Relaxed structures: Al2TiO5

In Al2TiO5, every Ti atom was replaced by Si or Zr. Each began in the structure of Al2TiO5, and the atoms and the lattice relaxed within its symmetry.

Al2TiO5 (Cmcm), relaxed in PBEsol (our DFT code):
{"group": "Cmcm", "cell": {"a": 3.604, "b": 9.36, "c": 9.641}, "sites": [["Al", "8f", 0, 0.1408, 0.5561], ["O", "4c", 0, 0.2358, 0.75], ["O", "8f", 0, 0.0447, 0.1176], ["O", "8f", 0, 0.3123, 0.0667], ["Ti", "4c", 0, 0.1849, 0.25]]}

Al2TiO5 (Cmcm), relaxed in LDA (VASP):
{"group": "Cmcm", "cell": {"a": 3.584, "b": 9.295, "c": 9.556}, "sites": [["Al", "8f", 0, 0.1404, 0.5567], ["O", "4c", 0, 0.2334, 0.75], ["O", "8f", 0, 0.0451, 0.1176], ["O", "8f", 0, 0.3125, 0.0664], ["Ti", "4c", 0, 0.1868, 0.25]]}

Al2TiO5 (Cmcm), relaxed in SCAN+rVV10 (VASP):
{"group": "Cmcm", "cell": {"a": 3.586, "b": 9.325, "c": 9.638}, "sites": [["Al", "8f", 0, 0.1404, 0.5561], ["O", "4c", 0, 0.2347, 0.75], ["O", "8f", 0, 0.0445, 0.1168], ["O", "8f", 0, 0.3126, 0.0663], ["Ti", "4c", 0, 0.1847, 0.25]]}

Al2TiO5 (Cmcm), relaxed in HISS (our DFT code):
{"group": "Cmcm", "cell": {"a": 3.573, "b": 9.296, "c": 9.622}, "sites": [["Al", "8f", 0, 0.1401, 0.5556], ["O", "4c", 0, 0.2384, 0.75], ["O", "8f", 0, 0.0448, 0.117], ["O", "8f", 0, 0.3116, 0.0678], ["Ti", "4c", 0, 0.1837, 0.25]]}

Al2SiO5 (Cmcm), relaxed in PBEsol (our DFT code):
{"group": "Cmcm", "cell": {"a": 3.551, "b": 9.206, "c": 9.089}, "sites": [["Al", "8f", 0, 0.136, 0.5672], ["O", "4c", 0, 0.2604, 0.75], ["O", "8f", 0, 0.0547, 0.1179], ["O", "8f", 0, 0.3125, 0.0897], ["Si", "4c", 0, 0.1844, 0.25]]}

Al2SiO5 (Cmcm), relaxed in LDA (VASP):
{"group": "Cmcm", "cell": {"a": 3.524, "b": 9.148, "c": 9.042}, "sites": [["Al", "8f", 0, 0.136, 0.5671], ["O", "4c", 0, 0.26, 0.75], ["O", "8f", 0, 0.0544, 0.1179], ["O", "8f", 0, 0.3121, 0.0891], ["Si", "4c", 0, 0.1845, 0.25]]}

Al2SiO5 (Cmcm), relaxed in SCAN+rVV10 (VASP):
{"group": "Cmcm", "cell": {"a": 3.52, "b": 9.158, "c": 9.066}, "sites": [["Al", "8f", 0, 0.1353, 0.5673], ["O", "4c", 0, 0.2603, 0.75], ["O", "8f", 0, 0.0549, 0.118], ["O", "8f", 0, 0.3131, 0.0893], ["Si", "4c", 0, 0.1844, 0.25]]}

Al2SiO5 (Cmcm), relaxed in HISS (our DFT code):
{"group": "Cmcm", "cell": {"a": 3.508, "b": 9.137, "c": 9.032}, "sites": [["Al", "8f", 0, 0.1351, 0.5674], ["O", "4c", 0, 0.2612, 0.75], ["O", "8f", 0, 0.0554, 0.1181], ["O", "8f", 0, 0.3128, 0.0903], ["Si", "4c", 0, 0.185, 0.25]]}

Al2ZrO5 (Cmcm), unstable to distortion according to a learned potential, relaxed in PBEsol (our DFT code):
{"group": "Cmcm", "cell": {"a": 3.646, "b": 9.553, "c": 10.221}, "sites": [["Al", "8f", 0, 0.1372, 0.5475], ["O", "4c", 0, 0.2196, 0.75], ["O", "8f", 0, 0.0401, 0.1131], ["O", "8f", 0, 0.3102, 0.0608], ["Zr", "4c", 0, 0.1887, 0.25]]}

Al2ZrO5 (Cmcm), unstable to distortion according to a learned potential, relaxed in LDA (VASP):
{"group": "Cmcm", "cell": {"a": 3.624, "b": 9.496, "c": 10.118}, "sites": [["Al", "8f", 0, 0.137, 0.5486], ["O", "4c", 0, 0.2167, 0.75], ["O", "8f", 0, 0.0406, 0.1131], ["O", "8f", 0, 0.3104, 0.0604], ["Zr", "4c", 0, 0.1902, 0.25]]}

Al2ZrO5 (Cmcm), unstable to distortion according to a learned potential, relaxed in SCAN+rVV10 (VASP):
{"group": "Cmcm", "cell": {"a": 3.62, "b": 9.52, "c": 10.256}, "sites": [["Al", "8f", 0, 0.137, 0.547], ["O", "4c", 0, 0.219, 0.75], ["O", "8f", 0, 0.0397, 0.1122], ["O", "8f", 0, 0.3104, 0.0604], ["Zr", "4c", 0, 0.1875, 0.25]]}

Al2ZrO5 (Cmcm), unstable to distortion according to a learned potential, relaxed in HISS (our DFT code):
{"group": "Cmcm", "cell": {"a": 3.623, "b": 9.481, "c": 10.254}, "sites": [["Al", "8f", 0, 0.1368, 0.5461], ["O", "4c", 0, 0.2224, 0.75], ["O", "8f", 0, 0.0396, 0.112], ["O", "8f", 0, 0.3095, 0.0613], ["Zr", "4c", 0, 0.1873, 0.25]]}

Al2SiO5 (Cmcm), held on the lattice of Al2TiO5, relaxed in PBEsol (our DFT code):
{"group": "Cmcm", "cell": {"a": 3.604, "b": 9.36, "c": 9.641}, "sites": [["Al", "8f", 0, 0.1372, 0.5639], ["O", "4c", 0, 0.2634, 0.75], ["O", "8f", 0, 0.0526, 0.1175], ["O", "8f", 0, 0.3082, 0.0895], ["Si", "4c", 0, 0.1781, 0.25]]}

Al2SiO5 (Cmcm), held on the lattice of Al2TiO5, relaxed in LDA (VASP):
{"group": "Cmcm", "cell": {"a": 3.584, "b": 9.295, "c": 9.556}, "sites": [["Al", "8f", 0, 0.1369, 0.5643], ["O", "4c", 0, 0.2621, 0.75], ["O", "8f", 0, 0.0529, 0.1174], ["O", "8f", 0, 0.3084, 0.0894], ["Si", "4c", 0, 0.1792, 0.25]]}

Al2SiO5 (Cmcm), held on the lattice of Al2TiO5, relaxed in SCAN+rVV10 (VASP):
{"group": "Cmcm", "cell": {"a": 3.586, "b": 9.325, "c": 9.637}, "sites": [["Al", "8f", 0, 0.1372, 0.5633], ["O", "4c", 0, 0.2644, 0.75], ["O", "8f", 0, 0.052, 0.1176], ["O", "8f", 0, 0.3083, 0.0883], ["Si", "4c", 0, 0.1766, 0.25]]}

Al2SiO5 (Cmcm), held on the lattice of Al2TiO5, relaxed in HSE06 (our DFT code):
{"group": "Cmcm", "cell": {"a": 3.587, "b": 9.334, "c": 9.655}, "sites": [["Al", "8f", 0, 0.1371, 0.5631], ["O", "4c", 0, 0.2655, 0.75], ["O", "8f", 0, 0.0522, 0.1176], ["O", "8f", 0, 0.3077, 0.0895], ["Si", "4c", 0, 0.1772, 0.25]]}

Al2SiO5 (Cmcm), held on the lattice of Al2TiO5, relaxed in HISS (our DFT code):
{"group": "Cmcm", "cell": {"a": 3.573, "b": 9.296, "c": 9.622}, "sites": [["Al", "8f", 0, 0.1366, 0.5635], ["O", "4c", 0, 0.2659, 0.75], ["O", "8f", 0, 0.0528, 0.1177], ["O", "8f", 0, 0.3082, 0.09], ["Si", "4c", 0, 0.1778, 0.25]]}
